Relaxed structures from a DFT study of Cr on In's site in InN (P63mc)

They can include metastable forms and reference structures, such as a clean host or a free molecule. Learned potentials proposed many of the starting structures, and made any amorphous part.

A periodic cell (CrIn35N36, charge +3), relaxed in r2SCAN:
72
Lattice="10.6423 0 0 5.3212 9.2165 0 0 0 11.4437" pbc="T T T"
In 3.569 2.096 0.001
In 7.094 2.091 0
Cr 10.648 2.052 0.004
In 8.828 5.117 0.004
In 12.47 5.114 0
In 7.072 8.156 0.004
In 10.651 8.196 0.013
In 14.227 8.168 0
N 10.644 2.047 1.772
N 3.545 2.05 2.141
N 7.102 2.052 2.143
N 8.868 5.116 2.144
N 12.418 5.112 2.141
N 7.093 8.194 2.143
N 14.198 8.193 2.142
N 5.322 5.119 2.162
N 10.646 8.192 2.172
In 1.81 1.002 2.82
In 8.832 1.001 2.825
In 10.642 4.137 2.824
In 5.323 1.018 2.862
In 3.553 4.098 2.87
In 7.092 4.1 2.873
In 5.324 7.163 2.869
In 8.876 7.171 2.865
In 12.413 7.169 2.862
N 1.769 1.034 4.971
N 5.33 1.035 5.027
N 8.891 1.035 4.973
N 3.551 4.096 5.033
N 7.111 4.095 5.036
N 10.65 4.083 4.974
N 5.331 7.18 5.032
N 8.873 7.168 5.031
N 12.434 7.168 5.028
In 3.549 2.048 5.71
In 7.113 2.047 5.715
In 10.653 2.051 5.688
In 5.331 5.125 5.7
In 8.886 5.119 5.715
In 12.418 5.12 5.711
In 7.104 8.204 5.712
In 10.653 8.197 5.705
In 14.2 8.204 5.713
N 3.531 2.032 7.908
N 7.117 2.032 7.912
N 10.645 2.044 7.852
N 5.324 5.116 7.869
N 8.892 5.106 7.915
N 12.399 5.108 7.908
N 7.098 8.212 7.911
N 10.644 8.189 7.875
N 14.191 8.212 7.909
In 3.558 4.098 8.542
In 7.089 4.097 8.546
In 10.648 4.057 8.549
In 5.322 7.155 8.547
In 1.746 1.04 8.551
In 5.324 1.01 8.557
In 8.902 1.038 8.557
In 8.88 7.171 8.558
In 12.409 7.173 8.556
N 5.328 1.027 10.743
N 3.554 4.097 10.714
N 7.102 4.096 10.717
N 5.327 7.169 10.719
N 8.879 7.172 10.741
N 12.425 7.17 10.742
N 1.477 1.216 10.87
N 9.168 1.201 10.871
N 10.66 3.741 10.864
In 5.329 5.122 11.441

A periodic cell (CrIn35N36, charge +1, atomic moments summing to 1.8 μB), relaxed in r2SCAN:
72
Lattice="10.6423 0 0 5.3212 9.2165 0 0 0 11.4437" pbc="T T T"
In 10.651 8.196 0.004
N 10.644 2.048 1.873
N 3.552 2.05 2.155
N 7.096 2.052 2.152
N 5.323 5.119 2.168
N 8.867 5.121 2.15
N 12.424 5.118 2.151
N 7.098 8.189 2.15
N 10.646 8.192 2.17
N 14.195 8.189 2.151
In 1.767 1.028 2.788
In 8.877 1.027 2.793
In 10.643 4.088 2.788
In 5.324 1.025 2.856
In 3.55 4.096 2.862
In 7.098 4.097 2.861
In 5.325 7.169 2.858
In 8.871 7.167 2.855
In 12.42 7.166 2.854
N 1.769 1.034 4.962
N 5.329 1.033 5.029
N 8.889 1.034 4.966
N 3.552 4.096 5.034
N 7.11 4.096 5.034
N 10.65 4.085 4.963
N 5.331 7.178 5.029
N 8.873 7.169 5.029
N 12.43 7.168 5.028
In 3.542 2.044 5.709
In 7.117 2.044 5.712
In 10.651 2.052 5.691
In 5.331 5.125 5.705
In 8.892 5.116 5.712
In 12.411 5.116 5.709
In 7.103 8.212 5.71
In 10.652 8.197 5.708
In 14.199 8.21 5.708
N 10.643 2.043 7.846
N 3.53 2.032 7.899
N 7.116 2.032 7.902
N 5.323 5.116 7.875
N 8.891 5.106 7.903
N 12.398 5.106 7.899
N 7.098 8.212 7.899
N 10.645 8.189 7.88
N 14.191 8.21 7.897
In 1.742 1.04 8.6
In 5.322 1.017 8.566
In 8.902 1.037 8.597
In 3.551 4.094 8.561
In 7.094 4.094 8.562
In 10.645 4.053 8.6
In 5.323 7.161 8.562
In 8.874 7.168 8.565
In 12.415 7.167 8.564
N 5.328 1.033 10.748
N 3.56 4.101 10.73
N 7.102 4.101 10.731
N 5.331 7.168 10.731
N 8.874 7.171 10.744
N 12.429 7.166 10.745
N 9.08 1.144 10.834
N 1.572 1.156 10.834
N 10.655 3.855 10.834
Cr 10.643 2.049 11.43
In 3.534 2.074 11.44
In 7.123 2.072 11.438
In 5.332 5.124 11.441
In 8.871 5.1 11.437
In 12.433 5.094 11.437
In 7.078 8.204 11.436
In 14.225 8.201 11.436

A periodic cell (CrIn35N36, charge +2, atomic moments summing to 0.9 μB), relaxed in r2SCAN:
72
Lattice="10.6423 0 0 5.3212 9.2165 0 0 0 11.4437" pbc="T T T"
In 3.548 2.084 0.003
In 12.449 5.102 0.002
In 10.657 8.2 0.009
N 10.643 2.048 1.816
N 7.1 2.054 2.146
N 8.868 5.122 2.142
N 7.099 8.189 2.142
N 14.2 8.191 2.145
N 3.548 2.051 2.154
N 5.322 5.119 2.167
N 12.422 5.115 2.151
N 10.65 8.194 2.171
In 1.783 1.013 2.797
In 8.849 1.01 2.811
In 10.639 4.108 2.798
In 5.323 1.024 2.86
In 3.55 4.096 2.871
In 7.096 4.101 2.866
In 5.327 7.165 2.863
In 8.877 7.171 2.858
In 12.418 7.166 2.859
N 1.767 1.033 4.961
N 5.331 1.036 5.029
N 8.89 1.034 4.969
N 3.55 4.095 5.037
N 7.111 4.096 5.034
N 10.649 4.083 4.963
N 5.332 7.179 5.031
N 8.874 7.17 5.029
N 12.433 7.169 5.029
In 3.543 2.044 5.71
In 7.115 2.047 5.716
In 10.652 2.052 5.689
In 5.33 5.124 5.703
In 8.89 5.118 5.711
In 12.412 5.117 5.709
In 7.104 8.209 5.71
In 10.654 8.199 5.707
In 14.2 8.207 5.714
N 10.638 2.04 7.847
N 3.524 2.028 7.905
N 7.116 2.031 7.912
N 5.319 5.113 7.872
N 8.889 5.107 7.906
N 12.392 5.104 7.903
N 7.097 8.209 7.904
N 10.646 8.19 7.877
N 14.191 8.21 7.908
In 1.736 1.036 8.578
In 5.32 1.014 8.563
In 8.901 1.036 8.583
In 3.548 4.093 8.553
In 7.089 4.098 8.555
In 10.639 4.051 8.577
In 5.323 7.154 8.555
In 8.879 7.17 8.558
In 12.41 7.165 8.562
N 5.329 1.035 10.747
N 3.557 4.099 10.724
N 7.105 4.105 10.723
N 5.335 7.168 10.725
N 8.881 7.175 10.74
N 12.431 7.168 10.746
N 1.523 1.206 10.844
N 10.674 3.788 10.838
N 9.124 1.172 10.874
In 7.113 2.086 11.438
Cr 10.646 2.05 11.441
In 5.332 5.123 11.443
In 8.854 5.11 11.439
In 7.078 8.183 11.438
In 14.232 8.185 11.437

A periodic cell (CrIn69N70, charge +3), relaxed in r2SCAN:
140
Lattice="10.6423 6.1444 -5.7219 3.5474 12.2887 5.7219 12.4161 -3.0722 5.7219" pbc="T T T"
N 10.643 8.195 -3.953
N 8.886 5.136 -3.58
N 12.41 5.131 -3.579
In 7.094 4.098 -2.882
In 10.645 4.083 -2.86
In 8.84 7.155 -2.894
In 12.443 7.153 -2.9
N 12.395 7.181 -0.755
N 10.645 10.217 -0.752
N 7.098 4.101 -0.717
N 10.648 4.092 -0.699
N 14.205 4.099 -0.7
N 17.796 4.103 -0.702
N 8.89 7.181 -0.749
N 15.961 7.168 -0.715
N 14.194 10.242 -0.709
N 12.416 13.31 -0.715
In 10.637 2.043 -0.008
In 14.184 2.047 -0.012
In 3.54 2.085 -0.009
In 7.073 2.052 -0.027
In 5.331 5.126 -0.022
In 8.874 5.123 -0.021
In 12.422 5.127 -0.022
In 15.984 5.124 -0.017
In 19.525 5.161 -0.004
In 7.099 8.196 -0.021
In 10.644 8.194 0.009
In 14.186 8.194 -0.021
In 17.724 8.201 -0.017
In 8.877 11.268 -0.022
In 12.417 11.262 -0.02
In 15.972 11.269 -0.013
In 14.191 14.321 -0.017
N 3.529 2.051 2.136
N 7.081 2.052 2.142
N 17.743 2.051 2.149
N 1.768 5.102 2.136
N 5.316 5.117 2.143
N 8.872 5.122 2.146
N 12.416 5.13 2.145
N 19.529 5.128 2.143
N 7.098 8.194 2.147
N 14.183 8.187 2.146
N 21.287 8.182 2.143
N 8.877 11.262 2.146
N 12.409 11.264 2.146
N 5.326 -1.024 2.16
N 10.655 2.037 2.188
N 14.17 2.036 2.185
N 15.966 5.117 2.155
N 10.642 8.193 2.163
N 17.734 8.185 2.151
N 15.961 11.265 2.159
N 19.514 11.259 2.153
N 10.642 14.343 2.155
N 14.183 14.342 2.151
N 17.733 14.344 2.153
In 5.322 1.02 2.842
In 8.851 1.034 2.827
In 12.413 0.989 2.814
In 15.972 1.03 2.824
In 7.095 4.102 2.838
In 10.648 4.104 2.836
In 14.183 4.101 2.834
In 17.735 4.095 2.841
In 5.325 7.167 2.838
In 15.955 7.169 2.849
In 23.056 7.203 2.825
In 7.103 10.242 2.835
In 14.183 10.237 2.836
In 17.736 10.238 2.84
In 8.87 13.307 2.834
In 12.414 13.307 2.85
In 15.96 13.315 2.84
In 19.503 13.308 2.849
In 3.558 4.103 2.856
In 8.867 7.168 2.853
In 12.416 7.172 2.859
In 19.497 7.179 2.862
In 10.645 10.241 2.858
In 21.286 10.253 2.851
In 17.75 16.381 2.851
N 8.875 1.022 4.997
N 15.955 1.018 4.993
N 14.162 4.045 5.01
N 7.101 4.094 5.008
N 10.667 4.053 5.011
N 17.742 4.094 5.005
N 5.323 7.174 5.008
N 8.867 7.166 5.021
N 12.417 7.162 5.031
N 15.954 7.154 5.028
N 19.511 7.175 5.023
N 3.55 10.245 4.997
N 10.639 10.243 5.03
N 14.182 10.235 5.013
N 17.742 10.232 5.016
N 7.07 10.281 5.012
N 21.296 10.253 5.022
N 8.813 13.314 5.01
N 12.402 13.311 5.029
N 15.959 13.32 5.016
N 19.514 13.314 5.031
N 23.095 13.358 5.02
N 10.951 -1.87 5.133
N 13.873 -1.866 5.135
N 12.415 0.659 5.131
Cr 12.417 -1.023 5.719
In 10.607 2.032 5.718
In 14.217 2.022 5.713
In 8.874 5.112 5.705
In 12.415 5.118 5.715
In 15.955 5.099 5.695
In 7.091 8.201 5.704
In 10.638 8.191 5.717
In 14.187 8.195 5.714
In 17.729 8.19 5.713
In 5.289 11.241 5.717
In 8.866 11.265 5.713
In 12.417 11.261 5.715
In 15.961 11.264 5.658
In 19.508 11.261 5.71
In 23.072 11.281 5.706
In 21.291 14.34 5.704
In 24.874 14.328 5.716
N 15.962 11.265 7.841
N 12.418 5.124 7.883
N 15.959 5.106 7.864
N 10.637 8.19 7.889
N 14.193 8.213 7.911
N 17.732 8.209 7.909
N 12.437 11.259 7.912
N 19.49 11.256 7.907
In 15.962 7.148 8.548
In 14.22 10.258 8.542
In 17.705 10.255 8.533
In 14.186 4.098 8.565
In 12.412 7.175 8.567
In 10.646 10.234 8.567

A periodic cell (CrIn69N70, charge +1, atomic moments summing to 1.8 μB), relaxed in r2SCAN:
140
Lattice="10.6423 6.1444 -5.7219 3.5474 12.2887 5.7219 12.4161 -3.0722 5.7219" pbc="T T T"
N 10.644 8.193 -3.839
N 8.877 5.126 -3.576
N 12.414 5.122 -3.578
In 7.097 4.1 -2.886
In 10.645 4.089 -2.876
In 8.884 7.177 -2.927
In 12.403 7.175 -2.93
N 8.884 7.176 -0.755
N 12.401 7.176 -0.76
N 10.642 10.222 -0.759
N 7.096 4.098 -0.716
N 10.648 4.09 -0.707
N 14.205 4.096 -0.706
N 17.787 4.104 -0.705
N 15.963 7.166 -0.718
N 14.192 10.241 -0.716
N 12.414 13.313 -0.717
N 1.561 1.144 -0.628
In 7.074 2.048 -0.028
In 10.64 2.041 -0.01
In 14.184 2.046 -0.011
In 3.506 2.062 -0.021
In 5.321 5.119 -0.025
In 8.873 5.126 -0.035
In 12.422 5.128 -0.035
In 15.985 5.12 -0.021
In 19.555 5.139 -0.016
In 7.103 8.192 -0.036
In 10.643 8.192 -0.016
In 14.183 8.188 -0.038
In 17.734 8.192 -0.023
In 8.879 11.265 -0.035
In 12.409 11.26 -0.038
In 15.968 11.267 -0.024
In 14.188 14.334 -0.023
N 3.541 2.05 2.14
N 7.091 2.047 2.142
N 17.737 2.048 2.148
N 1.772 5.114 2.14
N 5.322 5.121 2.145
N 8.875 5.122 2.139
N 12.418 5.126 2.138
N 19.52 5.125 2.146
N 7.099 8.198 2.139
N 10.642 8.192 2.149
N 14.184 8.187 2.135
N 17.733 8.188 2.147
N 21.285 8.19 2.144
N 8.874 11.264 2.138
N 12.408 11.263 2.135
N 15.962 11.265 2.148
N 19.514 11.262 2.147
N 14.184 14.336 2.148
N 17.737 14.341 2.147
N 5.328 -1.027 2.154
N 10.657 2.034 2.172
N 14.169 2.033 2.172
N 15.963 5.115 2.152
N 10.638 14.339 2.153
In 5.318 1.023 2.835
In 8.863 1.026 2.834
In 15.964 1.025 2.834
In 3.551 4.099 2.839
In 7.098 4.097 2.832
In 10.649 4.094 2.832
In 14.183 4.091 2.834
In 17.741 4.096 2.835
In 5.324 7.171 2.831
In 8.867 7.168 2.841
In 12.416 7.168 2.845
In 15.956 7.168 2.84
In 19.505 7.174 2.846
In 23.058 7.154 2.792
In 7.096 10.247 2.832
In 10.642 10.241 2.845
In 14.183 10.237 2.825
In 17.738 10.238 2.834
In 21.288 10.243 2.843
In 8.861 13.31 2.834
In 12.412 13.307 2.842
In 15.962 13.315 2.834
In 19.507 13.311 2.844
In 17.741 16.386 2.842
In 12.412 0.985 2.863
N 8.87 1.024 5.003
N 15.96 1.021 5.002
N 7.099 4.093 5.004
N 10.659 4.058 5.008
N 14.17 4.052 5.008
N 17.74 4.094 5.005
N 5.321 7.173 5.003
N 8.864 7.165 5.012
N 12.415 7.161 5.019
N 15.955 7.158 5.018
N 19.509 7.175 5.015
N 3.549 10.241 5.002
N 10.637 10.242 5.019
N 14.182 10.235 4.999
N 17.739 10.235 5.006
N 7.07 10.274 5.008
N 21.292 10.253 5.016
N 8.822 13.316 5.009
N 12.404 13.309 5.019
N 15.961 13.316 5.006
N 19.514 13.314 5.022
N 23.091 13.351 5.018
N 10.855 -1.926 5.096
N 12.414 0.779 5.094
Cr 12.416 -1.025 5.703
In 10.646 2.01 5.703
In 14.182 2.004 5.7
In 8.876 5.108 5.698
In 12.416 5.111 5.706
In 15.953 5.101 5.692
In 7.088 8.205 5.698
In 10.638 8.189 5.707
In 14.186 8.196 5.712
In 17.73 8.193 5.711
In 5.29 11.287 5.702
In 8.861 11.268 5.705
In 12.418 11.259 5.712
In 15.96 11.263 5.673
In 19.506 11.261 5.711
In 23.07 11.283 5.702
In 21.293 14.341 5.701
In 24.872 14.364 5.707
N 15.962 11.264 7.836
N 12.417 5.128 7.876
N 15.96 5.117 7.863
N 10.64 8.191 7.879
N 14.193 8.215 7.895
N 17.733 8.212 7.893
N 12.438 11.255 7.895
N 19.487 11.255 7.894
In 14.187 4.093 8.557
In 12.419 7.177 8.567
In 15.962 7.162 8.556
In 10.651 10.238 8.566
In 14.223 10.259 8.586
In 17.701 10.257 8.584

A periodic cell (CrIn69N70, charge +2, atomic moments summing to 0.9 μB), relaxed in r2SCAN:
140
Lattice="10.6423 6.1444 -5.7219 3.5474 12.2887 5.7219 12.4161 -3.0722 5.7219" pbc="T T T"
N 10.642 8.193 -3.903
N 8.884 5.133 -3.583
N 12.414 5.125 -3.586
In 7.096 4.101 -2.886
In 10.647 4.086 -2.871
In 8.859 7.164 -2.909
In 12.415 7.162 -2.922
N 8.89 7.18 -0.754
N 12.396 7.179 -0.762
N 10.643 10.219 -0.761
N 7.097 4.101 -0.719
N 10.65 4.092 -0.706
N 14.206 4.097 -0.703
N 17.798 4.106 -0.701
N 15.964 7.167 -0.716
N 14.193 10.242 -0.71
N 12.415 13.314 -0.715
In 10.638 2.042 -0.011
In 14.183 2.046 -0.009
In 3.515 2.074 -0.01
In 7.07 2.051 -0.03
In 5.324 5.122 -0.025
In 8.874 5.124 -0.03
In 12.423 5.129 -0.029
In 15.988 5.122 -0.019
In 19.548 5.155 -0.013
In 7.101 8.196 -0.03
In 10.646 8.196 -0.001
In 14.184 8.19 -0.033
In 17.73 8.198 -0.021
In 8.88 11.268 -0.029
In 12.411 11.262 -0.032
In 15.971 11.269 -0.019
In 14.191 14.328 -0.021
N 7.083 2.05 2.14
N 17.738 2.049 2.149
N 3.531 2.051 2.144
N 1.768 5.105 2.143
N 5.318 5.119 2.142
N 8.874 5.122 2.141
N 12.419 5.128 2.141
N 19.527 5.128 2.142
N 7.099 8.196 2.142
N 14.183 8.187 2.138
N 17.733 8.187 2.149
N 21.285 8.189 2.138
N 8.876 11.265 2.142
N 12.408 11.264 2.138
N 19.515 11.261 2.149
N 14.183 14.339 2.149
N 17.736 14.344 2.149
N 5.328 -1.024 2.158
N 10.655 2.037 2.177
N 14.165 2.031 2.181
N 15.965 5.114 2.154
N 10.643 8.194 2.158
N 15.962 11.265 2.153
N 10.639 14.344 2.154
In 5.317 1.023 2.839
In 8.855 1.033 2.828
In 12.406 0.982 2.841
In 15.965 1.026 2.831
In 7.096 4.1 2.834
In 10.65 4.099 2.831
In 14.183 4.093 2.835
In 17.739 4.096 2.836
In 5.324 7.168 2.833
In 8.868 7.168 2.847
In 15.955 7.168 2.844
In 23.051 7.172 2.801
In 7.1 10.246 2.83
In 14.182 10.237 2.828
In 17.737 10.238 2.836
In 21.287 10.249 2.847
In 8.862 13.311 2.835
In 12.412 13.308 2.845
In 15.961 13.316 2.836
In 19.504 13.309 2.848
In 17.746 16.384 2.845
In 3.554 4.101 2.85
In 12.417 7.171 2.853
In 19.502 7.179 2.852
In 10.644 10.243 2.852
N 8.875 1.028 4.998
N 15.955 1.02 5
N 14.165 4.042 5.01
N 7.102 4.095 5.004
N 10.667 4.051 5.006
N 17.742 4.094 5.003
N 5.324 7.174 5.004
N 8.866 7.166 5.017
N 12.416 7.161 5.026
N 15.953 7.154 5.023
N 19.511 7.176 5.017
N 3.554 10.243 4.997
N 10.637 10.244 5.026
N 14.181 10.234 5.004
N 17.74 10.233 5.009
N 7.069 10.283 5.007
N 21.295 10.256 5.019
N 8.811 13.318 5.011
N 12.4 13.31 5.024
N 15.96 13.318 5.01
N 19.515 13.315 5.029
N 23.098 13.36 5.02
N 10.902 -1.896 5.131
N 13.926 -1.878 5.106
N 12.43 0.71 5.101
Cr 12.417 -1.023 5.713
In 10.631 2.019 5.707
In 14.194 2.008 5.712
In 8.877 5.109 5.7
In 12.417 5.113 5.711
In 15.952 5.096 5.692
In 7.089 8.206 5.7
In 10.638 8.191 5.714
In 14.187 8.196 5.714
In 17.729 8.191 5.71
In 5.29 11.269 5.705
In 8.863 11.27 5.71
In 12.418 11.26 5.715
In 15.96 11.262 5.663
In 19.505 11.26 5.713
In 23.072 11.286 5.704
In 21.294 14.342 5.703
In 24.88 14.352 5.706
N 15.958 11.262 7.835
N 12.418 5.126 7.88
N 15.958 5.108 7.862
N 10.638 8.191 7.886
N 14.193 8.215 7.906
N 17.731 8.208 7.898
N 12.438 11.258 7.908
N 19.482 11.254 7.903
In 15.963 7.151 8.549
In 14.185 4.093 8.562
In 12.415 7.176 8.568
In 10.649 10.237 8.568
In 14.222 10.258 8.564
In 17.695 10.252 8.562

A periodic cell (CrIn35N36, charge +3), relaxed in HSE06:
72
Lattice="10.6423 0 0 5.3212 9.2165 0 0 0 11.4437" pbc="T T T"
Cr 10.646 2.049 0.003
In 3.568 2.096 0.005
In 7.096 2.095 0.004
In 8.829 5.115 0.007
In 12.47 5.113 0.006
In 7.072 8.157 0.006
In 10.65 8.196 0.012
In 14.231 8.167 0.003
N 10.645 2.047 1.757
N 3.549 2.051 2.143
N 7.1 2.054 2.144
N 8.866 5.117 2.144
N 12.423 5.114 2.144
N 7.093 8.189 2.143
N 14.2 8.189 2.143
N 5.323 5.118 2.159
N 10.646 8.192 2.17
In 1.822 0.996 2.814
In 8.821 0.994 2.818
In 10.643 4.149 2.816
In 5.324 1.016 2.866
In 3.556 4.098 2.877
In 7.09 4.1 2.878
In 5.324 7.159 2.875
In 8.879 7.172 2.866
In 12.413 7.171 2.866
N 1.77 1.033 4.963
N 5.33 1.033 5.029
N 8.887 1.032 4.965
N 3.549 4.096 5.036
N 7.109 4.097 5.037
N 10.65 4.088 4.966
N 5.331 7.179 5.034
N 8.873 7.169 5.03
N 12.431 7.169 5.03
In 3.55 2.048 5.711
In 7.109 2.05 5.714
In 10.65 2.051 5.668
In 5.329 5.124 5.707
In 8.882 5.121 5.714
In 12.419 5.121 5.712
In 7.103 8.202 5.712
In 10.651 8.197 5.712
In 14.2 8.201 5.713
N 10.644 2.044 7.835
N 3.531 2.033 7.909
N 7.117 2.033 7.912
N 5.324 5.117 7.876
N 8.893 5.107 7.913
N 12.398 5.108 7.91
N 7.099 8.214 7.91
N 10.646 8.19 7.883
N 14.192 8.213 7.91
In 1.743 1.042 8.537
In 8.905 1.04 8.543
In 3.555 4.097 8.546
In 7.092 4.097 8.548
In 10.647 4.054 8.537
In 5.324 7.16 8.549
In 5.324 1.012 8.56
In 8.88 7.171 8.561
In 12.411 7.172 8.56
N 5.33 1.031 10.748
N 3.552 4.096 10.721
N 7.104 4.098 10.722
N 5.33 7.171 10.724
N 8.875 7.17 10.746
N 12.428 7.169 10.748
N 1.464 1.225 10.868
N 9.177 1.205 10.868
N 10.661 3.723 10.864
In 5.329 5.122 11.438

A periodic cell (CrIn35N36, charge +1, net moment 2 μB), relaxed in HSE06:
72
Lattice="10.6423 0 0 5.3212 9.2165 0 0 0 11.4437" pbc="T T T"
In 10.65 8.197 0.002
N 10.644 2.047 1.892
N 8.867 5.12 2.15
N 7.097 8.187 2.15
N 3.552 2.051 2.151
N 7.096 2.052 2.151
N 5.324 5.119 2.163
N 12.423 5.118 2.151
N 10.646 8.191 2.167
N 14.195 8.187 2.152
In 1.772 1.025 2.79
In 8.873 1.024 2.794
In 10.644 4.091 2.792
In 5.323 1.023 2.855
In 3.552 4.096 2.862
In 7.096 4.097 2.862
In 5.325 7.165 2.861
In 8.872 7.168 2.856
In 12.419 7.166 2.856
N 1.77 1.033 4.964
N 5.33 1.032 5.028
N 8.887 1.033 4.967
N 3.551 4.097 5.031
N 7.109 4.097 5.031
N 10.65 4.086 4.966
N 5.331 7.177 5.03
N 8.873 7.17 5.029
N 12.429 7.169 5.029
In 3.543 2.045 5.707
In 7.115 2.046 5.71
In 10.65 2.051 5.687
In 5.33 5.124 5.707
In 8.889 5.117 5.711
In 12.413 5.116 5.709
In 7.103 8.21 5.709
In 10.651 8.197 5.71
In 14.2 8.209 5.709
N 10.644 2.044 7.846
N 3.531 2.033 7.896
N 7.115 2.033 7.9
N 5.324 5.117 7.877
N 8.892 5.108 7.901
N 12.398 5.107 7.898
N 7.099 8.213 7.899
N 10.645 8.19 7.883
N 14.191 8.21 7.898
In 1.745 1.041 8.594
In 5.322 1.019 8.566
In 8.901 1.038 8.592
In 3.55 4.094 8.559
In 7.097 4.095 8.56
In 10.646 4.055 8.596
In 5.324 7.165 8.561
In 8.874 7.168 8.568
In 12.415 7.167 8.567
N 5.328 1.036 10.749
N 3.559 4.101 10.73
N 7.102 4.101 10.731
N 5.331 7.17 10.732
N 8.873 7.169 10.747
N 9.075 1.142 10.83
N 1.577 1.152 10.83
N 10.655 3.859 10.829
N 12.431 7.166 10.75
Cr 10.644 2.047 11.438
In 3.532 2.073 11.437
In 7.124 2.073 11.437
In 5.33 5.124 11.437
In 8.871 5.097 11.436
In 12.432 5.092 11.437
In 7.078 8.204 11.436
In 14.225 8.202 11.438

A periodic cell (CrIn35N36, charge +2, net moment 1 μB), relaxed in HSE06:
72
Lattice="10.6423 0 0 5.3212 9.2165 0 0 0 11.4437" pbc="T T T"
In 3.549 2.09 0.006
In 7.115 2.089 -0.001
In 12.456 5.099 0.007
In 10.658 8.2 0.009
N 10.647 2.049 1.81
N 7.101 2.054 2.148
N 8.869 5.122 2.143
N 7.1 8.189 2.141
N 14.201 8.19 2.147
N 3.55 2.051 2.154
N 5.325 5.119 2.162
N 12.423 5.115 2.154
N 10.651 8.194 2.17
In 1.791 1.01 2.797
In 8.846 1.007 2.81
In 10.64 4.113 2.798
In 5.324 1.022 2.863
In 3.556 4.098 2.87
In 7.095 4.101 2.868
In 5.329 7.162 2.865
In 8.879 7.172 2.86
In 12.418 7.167 2.862
N 1.768 1.033 4.96
N 5.331 1.035 5.032
N 8.889 1.034 4.967
N 3.551 4.096 5.035
N 7.111 4.096 5.033
N 10.649 4.085 4.961
N 5.332 7.179 5.03
N 8.876 7.171 5.028
N 12.433 7.169 5.031
In 3.544 2.046 5.708
In 7.114 2.048 5.715
In 10.652 2.052 5.678
In 5.33 5.124 5.705
In 8.889 5.119 5.71
In 12.414 5.116 5.709
In 7.105 8.207 5.708
In 10.654 8.198 5.711
In 14.201 8.206 5.713
N 10.64 2.041 7.838
N 3.526 2.03 7.904
N 7.118 2.032 7.912
N 5.322 5.115 7.874
N 8.892 5.107 7.905
N 12.394 5.104 7.905
N 7.099 8.211 7.902
N 10.648 8.191 7.884
N 14.192 8.211 7.909
In 1.737 1.039 8.568
In 5.321 1.017 8.565
In 8.904 1.039 8.572
In 10.641 4.048 8.566
In 3.551 4.094 8.552
In 7.093 4.098 8.554
In 5.326 7.159 8.553
In 8.878 7.17 8.56
In 12.413 7.165 8.565
N 3.56 4.101 10.724
N 7.106 4.104 10.724
N 5.335 7.17 10.724
N 8.881 7.173 10.743
N 12.434 7.166 10.75
N 5.331 1.037 10.75
N 1.525 1.211 10.84
N 10.68 3.782 10.835
N 9.131 1.176 10.876
Cr 10.65 2.053 11.44
In 5.332 5.125 11.439
In 8.85 5.109 11.442
In 7.075 8.181 11.44
In 14.236 8.185 11.442

A periodic cell (CrIn35N36, charge +3), relaxed in DD-RSH-CAM:
72
Lattice="10.6423 0 0 5.3212 9.2165 0 0 0 11.4437" pbc="T T T"
Cr 10.646 2.049 0.002
In 3.565 2.098 0.007
In 7.1 2.097 0.005
In 8.83 5.112 0.008
In 12.469 5.109 0.007
In 7.069 8.16 0.007
In 10.65 8.196 0.014
In 14.234 8.168 0.004
N 10.645 2.047 1.746
N 3.55 2.052 2.145
N 7.098 2.055 2.145
N 8.864 5.117 2.145
N 12.424 5.115 2.145
N 7.093 8.188 2.144
N 14.2 8.188 2.143
N 5.323 5.118 2.16
N 10.646 8.191 2.172
In 1.821 0.996 2.808
In 8.822 0.995 2.812
In 10.643 4.148 2.81
In 5.324 1.016 2.866
In 3.556 4.098 2.877
In 7.09 4.1 2.878
In 5.324 7.159 2.875
In 8.878 7.171 2.866
In 12.413 7.171 2.866
N 1.771 1.033 4.959
N 5.33 1.033 5.031
N 8.887 1.032 4.962
N 3.549 4.096 5.037
N 7.109 4.097 5.039
N 10.65 4.088 4.963
N 5.331 7.179 5.035
N 8.873 7.17 5.032
N 12.43 7.17 5.031
In 3.549 2.048 5.711
In 7.11 2.05 5.713
In 10.65 2.051 5.663
In 5.329 5.124 5.707
In 8.883 5.121 5.713
In 12.418 5.121 5.712
In 7.103 8.203 5.711
In 10.651 8.197 5.714
In 14.2 8.202 5.712
N 10.644 2.044 7.829
N 3.53 2.032 7.91
N 7.118 2.033 7.913
N 5.323 5.117 7.877
N 8.894 5.106 7.914
N 12.397 5.107 7.91
N 7.099 8.214 7.91
N 10.645 8.19 7.885
N 14.192 8.213 7.91
In 1.74 1.043 8.537
In 8.908 1.042 8.543
In 10.646 4.05 8.537
In 3.554 4.096 8.547
In 7.093 4.097 8.55
In 5.324 7.16 8.55
In 5.324 1.013 8.562
In 8.879 7.171 8.562
In 12.411 7.171 8.562
N 3.553 4.097 10.722
N 7.104 4.099 10.723
N 5.33 7.17 10.724
N 8.874 7.169 10.748
N 5.33 1.032 10.751
N 12.429 7.169 10.75
N 1.454 1.23 10.869
N 9.187 1.211 10.87
N 10.662 3.713 10.865
In 5.329 5.122 11.439
